Relaxed structures: BaAg2Si2

In BaAg2Si2, every Si atom was replaced by Ga, As or Sn. Each began in the structure of BaAg2Si2, and the atoms and the lattice relaxed within its symmetry.

BaAg2Si2 (I4/mmm), relaxed in PBEsol+D3(BJ) (GPAW):
{"group": "I4/mmm", "cell": {"a": 4.432, "c": 10.247}, "sites": [["Ag", "4d", 0, 0.5, 0.25], ["Ba", "2a", 0, 0, 0], ["Si", "4e", 0, 0, 0.3845]]}

BaAg2Si2 (I4/mmm), relaxed in WC (SIESTA):
{"group": "I4/mmm", "cell": {"a": 4.515, "c": 10.389}, "sites": [["Ag", "4d", 0, 0.5, 0.25], ["Ba", "2a", 0, 0, 0], ["Si", "4e", 0, 0, 0.3849]]}

BaAg2Ga2 (I4/mmm), relaxed in PBEsol (our DFT code):
{"group": "I4/mmm", "cell": {"a": 4.783, "c": 9.879}, "sites": [["Ag", "4d", 0, 0.5, 0.25], ["Ba", "2a", 0, 0, 0], ["Ga", "4e", 0, 0, 0.3708]]}

BaAg2Ga2 (I4/mmm), relaxed in PBEsol+D3(BJ) (GPAW):
{"group": "I4/mmm", "cell": {"a": 4.699, "c": 9.812}, "sites": [["Ag", "4d", 0, 0.5, 0.25], ["Ba", "2a", 0, 0, 0], ["Ga", "4e", 0, 0, 0.3712]]}

BaAg2Ga2 (I4/mmm), relaxed in r2SCAN+SOC (our DFT code):
{"group": "I4/mmm", "cell": {"a": 4.862, "c": 9.909}, "sites": [["Ag", "4d", 0, 0.5, 0.25], ["Ba", "2a", 0, 0, 0], ["Ga", "4e", 0, 0, 0.3713]]}

BaAg2Ga2 (I4/mmm), relaxed in r2SCAN-L (VASP):
{"group": "I4/mmm", "cell": {"a": 4.888, "c": 9.945}, "sites": [["Ag", "4d", 0, 0.5, 0.25], ["Ba", "2a", 0, 0, 0], ["Ga", "4e", 0, 0, 0.3723]]}

BaAg2Ga2 (I4/mmm), relaxed in HSE06 (our DFT code):
{"group": "I4/mmm", "cell": {"a": 4.912, "c": 9.917}, "sites": [["Ag", "4d", 0, 0.5, 0.25], ["Ba", "2a", 0, 0, 0], ["Ga", "4e", 0, 0, 0.3708]]}

BaAg2Ga2 (I4/mmm), relaxed in WC (SIESTA):
{"group": "I4/mmm", "cell": {"a": 4.806, "c": 9.904}, "sites": [["Ag", "4d", 0, 0.5, 0.25], ["Ba", "2a", 0, 0, 0], ["Ga", "4e", 0, 0, 0.371]]}

BaAg2As2 (I4/mmm), relaxed in PBEsol+D3(BJ) (GPAW):
{"group": "I4/mmm", "cell": {"a": 4.414, "c": 11.107}, "sites": [["Ag", "4d", 0, 0.5, 0.25], ["As", "4e", 0, 0, 0.3836], ["Ba", "2a", 0, 0, 0]]}

BaAg2As2 (I4/mmm), relaxed in r2SCAN+SOC (our DFT code):
{"group": "I4/mmm", "cell": {"a": 4.577, "c": 11.23}, "sites": [["Ag", "4d", 0, 0.5, 0.25], ["As", "4e", 0, 0, 0.3843], ["Ba", "2a", 0, 0, 0]]}

BaAg2As2 (I4/mmm), relaxed in r2SCAN-L (VASP):
{"group": "I4/mmm", "cell": {"a": 4.571, "c": 11.4}, "sites": [["Ag", "4d", 0, 0.5, 0.25], ["As", "4e", 0, 0, 0.3855], ["Ba", "2a", 0, 0, 0]]}

BaAg2As2 (I4/mmm), relaxed in HSE06 (our DFT code):
{"group": "I4/mmm", "cell": {"a": 4.607, "c": 11.112}, "sites": [["Ag", "4d", 0, 0.5, 0.25], ["As", "4e", 0, 0, 0.3852], ["Ba", "2a", 0, 0, 0]]}

BaAg2As2 (I4/mmm), relaxed in WC (SIESTA):
{"group": "I4/mmm", "cell": {"a": 4.5, "c": 11.354}, "sites": [["Ag", "4d", 0, 0.5, 0.25], ["As", "4e", 0, 0, 0.3832], ["Ba", "2a", 0, 0, 0]]}

BaAg2Sn2 (I4/mmm), relaxed in PBEsol+D3(BJ) (GPAW):
{"group": "I4/mmm", "cell": {"a": 4.699, "c": 11.25}, "sites": [["Ag", "4d", 0, 0.5, 0.25], ["Ba", "2a", 0, 0, 0], ["Sn", "4e", 0, 0, 0.375]]}

BaAg2Sn2 (I4/mmm), relaxed in r2SCAN-L (VASP):
{"group": "I4/mmm", "cell": {"a": 4.858, "c": 11.612}, "sites": [["Ag", "4d", 0, 0.5, 0.25], ["Ba", "2a", 0, 0, 0], ["Sn", "4e", 0, 0, 0.3755]]}

BaAg2Sn2 (I4/mmm), relaxed in WC (SIESTA):
{"group": "I4/mmm", "cell": {"a": 4.793, "c": 11.455}, "sites": [["Ag", "4d", 0, 0.5, 0.25], ["Ba", "2a", 0, 0, 0], ["Sn", "4e", 0, 0, 0.3747]]}

BaAg2As2 (I4/mmm), held on the lattice of BaAg2Si2, relaxed in r2SCAN (our DFT code):
{"group": "I4/mmm", "cell": {"a": 4.572, "c": 10.419}, "sites": [["Ag", "4d", 0, 0.5, 0.25], ["As", "4e", 0, 0, 0.3818], ["Ba", "2a", 0, 0, 0]]}

BaAg2As2 (I4/mmm), held on the lattice of BaAg2Si2, relaxed in PBEsol (our DFT code):
{"group": "I4/mmm", "cell": {"a": 4.494, "c": 10.332}, "sites": [["Ag", "4d", 0, 0.5, 0.25], ["As", "4e", 0, 0, 0.3808], ["Ba", "2a", 0, 0, 0]]}

BaAg2As2 (I4/mmm), held on the lattice of BaAg2Si2, relaxed in PBEsol+D3(BJ) (GPAW):
{"group": "I4/mmm", "cell": {"a": 4.432, "c": 10.247}, "sites": [["Ag", "4d", 0, 0.5, 0.25], ["As", "4e", 0, 0, 0.3813], ["Ba", "2a", 0, 0, 0]]}

BaAg2As2 (I4/mmm), held on the lattice of BaAg2Si2, relaxed in r2SCAN+SOC (our DFT code):
{"group": "I4/mmm", "cell": {"a": 4.57, "c": 10.418}, "sites": [["Ag", "4d", 0, 0.5, 0.25], ["As", "4e", 0, 0, 0.3818], ["Ba", "2a", 0, 0, 0]]}

BaAg2As2 (I4/mmm), held on the lattice of BaAg2Si2, relaxed in r2SCAN-L (VASP):
{"group": "I4/mmm", "cell": {"a": 4.578, "c": 10.486}, "sites": [["Ag", "4d", 0, 0.5, 0.25], ["As", "4e", 0, 0, 0.3822], ["Ba", "2a", 0, 0, 0]]}

BaAg2As2 (I4/mmm), held on the lattice of BaAg2Si2, relaxed in HSE06 (our DFT code):
{"group": "I4/mmm", "cell": {"a": 4.572, "c": 10.446}, "sites": [["Ag", "4d", 0, 0.5, 0.25], ["As", "4e", 0, 0, 0.3827], ["Ba", "2a", 0, 0, 0]]}

BaAg2As2 (I4/mmm), held on the lattice of BaAg2Si2, relaxed in WC (SIESTA):
{"group": "I4/mmm", "cell": {"a": 4.514, "c": 10.389}, "sites": [["Ag", "4d", 0, 0.5, 0.25], ["As", "4e", 0, 0, 0.3805], ["Ba", "2a", 0, 0, 0]]}
